Relaxed structures: CoNiSi4

In CoNiSi4, every Ni atom was replaced by V, Pd or Pt. Each began in the structure of CoNiSi4, and the atoms and the lattice relaxed within its symmetry.

CoVSi4 (R-3m), relaxed in PBEsol (VASP):
{"group": "R-3m", "cell": {"a": 3.596, "c": 43.855}, "sites": [["Co", "6c", 0, 0, 0.3706], ["Si", "6c", 0, 0, 0.0588], ["Si", "6c", 0, 0, 0.18], ["Si", "6c", 0, 0, 0.3175], ["Si", "6c", 0, 0, 0.4221], ["V", "6c", 0, 0, 0.1208]]}

CoPdSi4 (R-3m), relaxed in PBEsol (VASP):
{"group": "R-3m", "cell": {"a": 3.852, "c": 39.297}, "sites": [["Co", "6c", 0, 0, 0.3726], ["Pd", "6c", 0, 0, 0.1226], ["Si", "6c", 0, 0, 0.0566], ["Si", "6c", 0, 0, 0.1859], ["Si", "6c", 0, 0, 0.314], ["Si", "6c", 0, 0, 0.4292]]}

CoPtSi4 (R-3m), relaxed in PBEsol (VASP):
{"group": "R-3m", "cell": {"a": 3.883, "c": 39.008}, "sites": [["Co", "6c", 0, 0, 0.3725], ["Pt", "6c", 0, 0, 0.1228], ["Si", "6c", 0, 0, 0.0561], ["Si", "6c", 0, 0, 0.1869], ["Si", "6c", 0, 0, 0.3135], ["Si", "6c", 0, 0, 0.4295]]}

CoPtSi4 (R-3m), held on the lattice of CoNiSi4, relaxed in PBEsol (VASP):
{"group": "R-3m", "cell": {"a": 3.769, "c": 37.071}, "sites": [["Co", "6c", 0, 0, 0.3721], ["Pt", "6c", 0, 0, 0.1223], ["Si", "6c", 0, 0, 0.0556], ["Si", "6c", 0, 0, 0.1872], ["Si", "6c", 0, 0, 0.3126], ["Si", "6c", 0, 0, 0.4298]]}
